Tetragonal EuCaTi2O6 from first principles

EuCaTi2O6 was modelled from EuSrTi2O6 (P4/mmm; itself made from EuTiO3 by substitution) by replacing Sr by Ca.

The geometry is from PBEsol (VASP, 520 eV cutoff) under symmetry constraints. Values from the machine-learned potential MACE-MPA-0 follow a separate relaxation.

Computing times, on virtual CPUs of a shared server
Method | k-points | One run
PBEsol (VASP) | 8×8×4 | 4 min on 16 CPUs
MACE-MPA-0 | n/a | under 1 s on 1 CPU
One run is the wall time to compute the 10-atom cell from scratch, at fixed geometry with those k-points, plus any analysis of its bands, orbitals and charges, which differs between methods.

A machine-learned potential finds that this structure, once disturbed, distorts and gains at least 41 meV per atom. The density of states is a broadened average over interpolated bands, and can be 20% or more from the value at the Fermi level itself. The orbitals' densities at the program's own Fermi level add up to more than the PBEsol density of states. Two such values in three are over 10% too low, and some by half. PBEsol often misses the gap of magnetic compounds like this one. PBEsol: Without U the 4f levels lie too near the Fermi level. The spins were started parallel, and another order may lie lower.

Property | PBEsol | MACE-MPA-0
Formation energy (eV/atom) | −3.259 | −3.260
Spin moment per atom (μB) | 0.68 | n/a
Volume per atom (Å³) | 11.52 | 12.03
Bulk modulus (GPa) | n/a | 180
Density of states at E_F (states/eV per atom) | 0.59 | n/a

It has no band gap in PBEsol, and the states at the Fermi level are mainly Eu f.

At 0 K, MACE-MPA-0 finds it unstable, with imaginary vibration at the zone centre (down to 101i cm⁻¹).

The crystal is tetragonal (P4/mmm). Its primitive cell in JSON:
{"lattice_angstrom": [[3.8617, 0.0, 0.0], [0.0, 3.8617, 0.0], [0.0, 0.0, 7.7255]], "species": ["O", "O", "O", "O", "O", "O", "Ti", "Ti", "Ca", "Eu"], "fractional": [[0.5, 0.5, 0.0], [0.0, 0.5, 0.2495], [0.5, 0.0, 0.2495], [0.5, 0.5, 0.5], [0.0, 0.5, 0.7505], [0.5, 0.0, 0.7505], [0.5, 0.5, 0.2519], [0.5, 0.5, 0.7481], [0.0, 0.0, 0.5], [0.0, 0.0, 0.0]]}